Relaxed structures: Y2Cr2CSi2

In Y2Cr2CSi2, one Si atom in 8 was replaced by Ge or Sb. All runs used one cell of 28 atoms, in which the atoms and the lattice relaxed.

Y2Cr2CSi2 (C2/m), relaxed in HSE06:
{"group": "C2/m", "cell": {"a": 10.487, "b": 3.665, "c": 6.977, "beta": 125.4}, "sites": [["C", "2a", 0, 0, 0], ["Cr", "4i", 0.2039, 0, 0.0721], ["Si", "4i", 0.1408, 0, 0.6764], ["Y", "4i", 0.0722, 0.5, 0.2927]]}

Y2Cr2CSi2 (C2/m), relaxed in HSEsol:
{"group": "C2/m", "cell": {"a": 10.423, "b": 3.636, "c": 6.928, "beta": 125.38}, "sites": [["C", "2a", 0, 0, 0], ["Cr", "4i", 0.204, 0, 0.072], ["Si", "4i", 0.1406, 0, 0.6765], ["Y", "4i", 0.0723, 0.5, 0.2928]]}

Ge substituting for Si in Y2Cr2CSi2 (C2/m), 1 in 8, relaxed in r2SCAN:
28
Lattice="0 -7.4535 0 4.0445 -3.7267 -5.6898 6.5016 3.7267 5.6849" pbc="T T T"
Y 3.617 -9.312 -4.034
Y 3.617 -5.595 -4.034
Ge 2.804 -3.727 -1.86
Si 2.787 -7.453 -1.838
Si 8.059 -5.591 -1.832
Si 8.059 -1.863 -1.832
Y 5.704 -7.453 -1.662
Y 5.712 -3.727 -1.663
Cr 8.693 -7.453 -0.43
Cr 3.412 -5.615 -0.396
Cr 8.691 -3.727 -0.422
Cr 3.412 -1.839 -0.396
C 5.27 -5.59 0.004
C 0.008 -3.727 -0.001
C 5.27 -1.863 0.004
Cr 7.13 -5.578 0.41
Cr 1.86 -3.727 0.432
Cr 7.13 -1.875 0.41
Cr 1.864 0 0.416
Y 4.839 -3.727 1.67
Y 4.839 0 1.673
Si 2.484 -5.589 1.839
Si 7.762 -3.727 1.828
Si 2.484 -1.864 1.839
Si 7.733 0 1.788
Y 6.931 -1.864 4.014
Y 6.931 1.864 4.014
C 6.503 -3.727 5.681

Ge substituting for Si in Y2Cr2CSi2 (C2/m), 1 in 8, relaxed in PBEsol:
28
Lattice="0 -7.3718 0 4.008 -3.6859 -5.6356 6.4791 3.6859 5.6565" pbc="T T T"
Y 3.588 -9.21 -3.994
Y 3.588 -5.533 -3.994
Si 2.763 -7.372 -1.822
Si 8.005 -5.529 -1.804
Ge 2.779 -3.686 -1.843
Si 8.005 -1.843 -1.804
Y 5.667 -7.372 -1.637
Y 5.674 -3.686 -1.636
Cr 8.644 -7.372 -0.408
Cr 3.394 -5.552 -0.388
Cr 8.644 -3.686 -0.4
Cr 3.394 -1.82 -0.388
C 5.241 -5.529 0.017
C 0.008 -3.686 -0.002
C 5.241 -1.843 0.017
Cr 7.089 -5.516 0.427
Cr 1.85 -3.686 0.436
Cr 7.089 -1.856 0.427
Cr 1.851 0 0.421
Y 4.817 -3.686 1.67
Y 4.818 0 1.672
Si 2.478 -5.529 1.837
Si 7.728 -3.686 1.839
Si 2.478 -1.843 1.837
Si 7.698 0 1.8
Y 6.9 -1.844 3.998
Y 6.9 1.844 3.998
C 6.48 -3.686 5.652

Ge substituting for Si in Y2Cr2CSi2 (C2/m), 1 in 8, relaxed in HSE06:
28
Lattice="0 -7.3363 0 4.0276 -3.6681 -5.7057 6.466 3.6681 5.6948" pbc="T T T"
Y 3.607 -9.168 -4.048
Y 3.607 -5.504 -4.048
Si 2.783 -7.336 -1.854
Si 8.029 -5.503 -1.852
Ge 2.798 -3.668 -1.872
Si 8.029 -1.833 -1.852
Y 5.671 -7.336 -1.67
Y 5.679 -3.668 -1.666
Cr 8.649 -7.336 -0.427
Cr 3.398 -5.531 -0.395
Cr 8.648 -3.668 -0.421
Cr 3.398 -1.805 -0.395
C 5.244 -5.504 0
C 0.007 -3.668 -0.001
C 5.244 -1.832 0
Cr 7.094 -5.493 0.4
Cr 1.846 -3.668 0.426
Cr 7.094 -1.843 0.4
Cr 1.854 0 0.411
Y 4.82 -3.668 1.666
Y 4.821 0 1.67
Si 7.713 -3.668 1.837
Si 7.686 0 1.803
Si 2.462 -5.501 1.851
Si 2.462 -1.836 1.851
Y 6.886 -1.836 4.024
Y 6.886 1.836 4.024
C 6.467 -3.668 5.691

Ge substituting for Si in Y2Cr2CSi2 (C2/m), 1 in 8, relaxed in HSEsol:
28
Lattice="0 -7.2795 0 3.9989 -3.6398 -5.6624 6.4288 3.6398 5.658" pbc="T T T"
Y 3.583 -9.097 -4.015
Y 3.583 -5.462 -4.015
Ge 2.775 -3.64 -1.857
Si 2.761 -7.28 -1.838
Si 7.975 -5.46 -1.833
Si 7.975 -1.819 -1.833
Y 5.634 -7.28 -1.654
Y 5.64 -3.64 -1.651
Cr 8.592 -7.28 -0.418
Cr 3.374 -5.486 -0.392
Cr 8.591 -3.64 -0.413
Cr 3.374 -1.794 -0.392
C 0.001 -7.28 -0.003
C 5.211 -5.461 0.003
C 0.007 -3.64 -0.001
C 5.211 -1.819 0.003
Cr 7.052 -5.45 0.402
Cr 1.838 -3.64 0.423
Cr 7.052 -1.829 0.402
Cr 1.844 0 0.41
Y 4.792 -3.64 1.657
Y 4.792 0 1.661
Si 2.451 -5.458 1.838
Si 7.668 -3.64 1.828
Si 2.451 -1.821 1.838
Si 7.643 0 1.796
Y 6.845 -1.822 3.999
Y 6.845 1.822 3.999

Sb substituting for Si in Y2Cr2CSi2 (C2/m), 1 in 8, relaxed in r2SCAN:
28
Lattice="0 -7.4985 0 4.0721 -3.7492 -5.7204 6.5482 3.7492 5.7171" pbc="T T T"
Y 3.649 -9.342 -4.108
Y 3.649 -5.655 -4.108
Si 2.791 -7.498 -1.873
Si 8.114 -5.632 -1.828
Sb 2.865 -3.749 -1.849
Si 8.114 -1.866 -1.828
Y 5.758 -7.498 -1.657
Y 5.823 -3.749 -1.653
Cr 8.773 -7.498 -0.452
Cr 3.457 -5.761 -0.35
Cr 8.76 -3.749 -0.434
Cr 3.457 -1.738 -0.35
C 5.316 -5.64 0.026
C 5.316 -1.859 0.026
Cr 7.17 -5.583 0.409
Cr 7.17 -1.915 0.409
Cr 1.87 0 0.428
Cr 1.827 -3.749 0.498
Y 4.851 -3.749 1.669
Y 4.871 0 1.711
Si 7.73 0 1.696
Si 7.816 -3.749 1.831
Si 2.499 -5.619 1.859
Si 2.499 -1.88 1.859
Y 6.959 -1.895 4.027
Y 6.959 1.895 4.027
C 6.547 -3.749 5.704
C 6.551 0 5.702

Sb substituting for Si in Y2Cr2CSi2 (C2/m), 1 in 8, relaxed in PBEsol:
28
Lattice="0 -7.4103 0 4.0363 -3.7052 -5.6666 6.5249 3.7052 5.6878" pbc="T T T"
Y 3.62 -9.232 -4.066
Y 3.62 -5.588 -4.066
Si 2.763 -7.41 -1.858
Si 8.061 -5.565 -1.803
Sb 2.843 -3.705 -1.832
Si 8.061 -1.845 -1.803
Y 5.721 -7.41 -1.633
Y 5.781 -3.705 -1.627
Cr 8.721 -7.41 -0.43
Cr 8.712 -3.705 -0.413
Cr 3.44 -5.694 -0.344
Cr 3.44 -1.716 -0.344
C 5.287 -5.573 0.038
C 5.287 -1.837 0.038
Cr 7.133 -5.515 0.424
Cr 7.133 -1.896 0.424
Cr 1.854 0 0.433
Cr 1.819 -3.705 0.5
Y 4.828 -3.705 1.667
Y 4.852 0 1.708
Si 7.695 0 1.716
Si 7.783 -3.705 1.842
Si 2.492 -5.554 1.857
Si 2.492 -1.856 1.857
Y 6.928 -1.872 4.011
Y 6.928 1.872 4.011
C 6.521 -3.705 5.674
C 6.53 0 5.671

Sb substituting for Si in Y2Cr2CSi2 (C2/m), 1 in 8, relaxed in HSE06:
28
Lattice="0 -7.376 0 4.0515 -3.688 -5.7376 6.5118 3.688 5.732" pbc="T T T"
Y 3.638 -9.192 -4.12
Y 3.638 -5.56 -4.12
Si 2.785 -7.376 -1.887
Sb 2.852 -3.688 -1.865
Si 8.079 -5.543 -1.849
Si 8.079 -1.833 -1.849
Y 5.719 -7.376 -1.663
Y 5.78 -3.688 -1.653
Cr 8.721 -7.376 -0.438
Cr 8.71 -3.688 -0.427
Cr 3.44 -5.672 -0.346
Cr 3.44 -1.704 -0.346
C 5.288 -5.549 0.022
C 5.288 -1.827 0.022
Cr 7.134 -5.498 0.398
Cr 7.134 -1.878 0.398
Cr 1.863 0 0.423
Cr 1.817 -3.688 0.478
Y 4.835 -3.688 1.672
Y 4.85 0 1.707
Si 7.684 0 1.727
Si 7.766 -3.688 1.845
Si 2.48 -5.522 1.87
Si 2.48 -1.854 1.87
Y 6.913 -1.861 4.042
Y 6.913 1.861 4.042
C 6.508 -3.688 5.722
C 6.512 0 5.715

Sb substituting for Si in Y2Cr2CSi2 (C2/m), 1 in 8, relaxed in HSEsol:
28
Lattice="0 -7.318 0 4.0213 -3.659 -5.6953 6.472 3.659 5.6959" pbc="T T T"
Y 3.612 -9.12 -4.088
Y 3.612 -5.516 -4.088
Si 2.762 -7.318 -1.872
Sb 2.83 -3.659 -1.851
Si 8.022 -5.499 -1.831
Si 8.022 -1.819 -1.831
Y 5.679 -7.318 -1.649
Y 5.738 -3.659 -1.637
Cr 8.66 -7.318 -0.43
Cr 8.65 -3.659 -0.419
Cr 3.414 -5.626 -0.342
Cr 3.414 -1.692 -0.342
C 5.252 -5.505 0.025
C 5.252 -1.813 0.025
Cr 7.09 -5.454 0.4
Cr 7.09 -1.864 0.4
Cr 1.853 0 0.42
Cr 1.809 -3.659 0.475
Y 4.805 -3.659 1.664
Y 4.821 0 1.699
Si 7.639 0 1.721
Si 7.719 -3.659 1.836
Si 2.467 -5.478 1.858
Si 2.467 -1.84 1.858
Y 6.869 -1.846 4.018
Y 6.869 1.846 4.018
C 6.469 -3.659 5.686
C 6.473 0 5.678
